Relaxed structures: BiAs

The outermost plane of As on both faces of a (100) film of BiAs was replaced by P or Sb. The film has 12 atoms in its cell. They relaxed, at the in-plane lattice that an earlier step gave it.

A (100) film of BiAs, about 11 Å thick, relaxed in PBEsol (VASP):
12
Lattice="7.2699 0 0 0 4.1699 0 0 0 21.8573" pbc="T T F"
Bi 1.445 2.085 6.461
As 4.783 0 6.67
As 3.83 2.085 7.922
Bi 7.195 0 8.091
Bi 2.731 0 10.098
As 6.119 2.085 10.319
As 5.132 0 11.538
Bi 1.25 2.085 11.759
Bi 4.056 2.085 13.766
As 0.15 0 13.935
As 6.467 2.085 15.187
Bi 2.535 0 15.396

A (100) film of BiAs, about 11 Å thick, with P for the outermost As, relaxed in PBEsol (VASP):
12
Lattice="7.2699 0 0 0 4.1699 0 0 0 21.92" pbc="T T F"
Bi 1.436 2.085 6.518
P 4.751 0 6.845
As 3.851 2.085 7.965
Bi 7.127 0 8.126
Bi 2.734 0 10.116
As 6.126 2.085 10.355
As 5.125 0 11.565
Bi 1.247 2.085 11.804
Bi 4.123 2.085 13.794
As 0.13 0 13.955
P 6.499 2.085 15.075
Bi 2.544 0 15.402

A (100) film of BiAs, about 11 Å thick, with Sb for the outermost As, relaxed in PBEsol (VASP):
12
Lattice="7.2699 0 0 0 4.1699 0 0 0 21.92" pbc="T T F"
Bi 1.42 2.085 6.446
Sb 4.811 0 6.475
As 3.773 2.085 7.918
Bi 0.004 0 8.13
Bi 2.74 0 10.145
As 6.105 2.085 10.342
As 5.145 0 11.578
Bi 1.241 2.085 11.775
Bi 3.977 2.085 13.79
As 0.208 0 14.002
Sb 6.44 2.085 15.445
Bi 2.56 0 15.474
